Relaxed structures: Si7C6Ge

Hydrostatic pressure was applied to Si7C6Ge. The atoms and the lattice relaxed at each pressure.

Si7C6Ge (R3m), unstable to distortion according to a learned potential, relaxed in rev-vdW-DF2 (VASP):
{"group": "R3m", "cell": {"a": 3.069, "c": 62.882}, "sites": [["C", "3a", 0, 0, 0.1464], ["C", "3a", 0, 0, 0.267], ["C", "3a", 0, 0, 0.4395], ["C", "3a", 0, 0, 0.5601], ["C", "3a", 0, 0, 0.7326], ["C", "3a", 0, 0, 0.8533], ["Ge", "3a", 0, 0, 0.0159], ["Si", "3a", 0, 0, 0.0558], ["Si", "3a", 0, 0, 0.1764], ["Si", "3a", 0, 0, 0.2972], ["Si", "3a", 0, 0, 0.4696], ["Si", "3a", 0, 0, 0.5902], ["Si", "3a", 0, 0, 0.7627], ["Si", "3a", 0, 0, 0.8833]]}

Si7C6Ge (R3m), at 2 GPa, relaxed in rev-vdW-DF2 (VASP):
{"group": "R3m", "cell": {"a": 3.058, "c": 60.761}, "sites": [["C", "3a", 0, 0, 0.1459], ["C", "3a", 0, 0, 0.2704], ["C", "3a", 0, 0, 0.4378], ["C", "3a", 0, 0, 0.5623], ["C", "3a", 0, 0, 0.7297], ["C", "3a", 0, 0, 0.8541], ["Ge", "3a", 0, 0, 0.9888], ["Si", "3a", 0, 0, 0.1149], ["Si", "3a", 0, 0, 0.2393], ["Si", "3a", 0, 0, 0.4067], ["Si", "3a", 0, 0, 0.5312], ["Si", "3a", 0, 0, 0.6983], ["Si", "3a", 0, 0, 0.823], ["Si", "3a", 0, 0, 0.9476]]}

Si7C6Ge (R3m), at 4 GPa, relaxed in rev-vdW-DF2 (VASP):
{"group": "R3m", "cell": {"a": 3.047, "c": 60.452}, "sites": [["C", "3a", 0, 0, 0.1459], ["C", "3a", 0, 0, 0.2706], ["C", "3a", 0, 0, 0.4376], ["C", "3a", 0, 0, 0.5624], ["C", "3a", 0, 0, 0.7293], ["C", "3a", 0, 0, 0.8541], ["Ge", "3a", 0, 0, 0.011], ["Si", "3a", 0, 0, 0.0521], ["Si", "3a", 0, 0, 0.177], ["Si", "3a", 0, 0, 0.302], ["Si", "3a", 0, 0, 0.4687], ["Si", "3a", 0, 0, 0.5935], ["Si", "3a", 0, 0, 0.7605], ["Si", "3a", 0, 0, 0.8852]]}

Si7C6Ge (R3m), at 6 GPa, relaxed in rev-vdW-DF2 (VASP):
{"group": "R3m", "cell": {"a": 3.036, "c": 60.18}, "sites": [["C", "3a", 0, 0, 0.1458], ["C", "3a", 0, 0, 0.2708], ["C", "3a", 0, 0, 0.4375], ["C", "3a", 0, 0, 0.5625], ["C", "3a", 0, 0, 0.7291], ["C", "3a", 0, 0, 0.8542], ["Ge", "3a", 0, 0, 0.0109], ["Si", "3a", 0, 0, 0.0519], ["Si", "3a", 0, 0, 0.177], ["Si", "3a", 0, 0, 0.3023], ["Si", "3a", 0, 0, 0.4687], ["Si", "3a", 0, 0, 0.5937], ["Si", "3a", 0, 0, 0.7603], ["Si", "3a", 0, 0, 0.8853]]}

Si7C6Ge (R3m), at 8 GPa, relaxed in rev-vdW-DF2 (VASP):
{"group": "R3m", "cell": {"a": 3.03, "c": 59.204}, "sites": [["C", "3a", 0, 0, 0.1456], ["C", "3a", 0, 0, 0.2722], ["C", "3a", 0, 0, 0.4367], ["C", "3a", 0, 0, 0.5634], ["C", "3a", 0, 0, 0.7278], ["C", "3a", 0, 0, 0.8545], ["Ge", "3a", 0, 0, 0.009], ["Si", "3a", 0, 0, 0.0504], ["Si", "3a", 0, 0, 0.1772], ["Si", "3a", 0, 0, 0.3042], ["Si", "3a", 0, 0, 0.4683], ["Si", "3a", 0, 0, 0.5951], ["Si", "3a", 0, 0, 0.7594], ["Si", "3a", 0, 0, 0.8861]]}
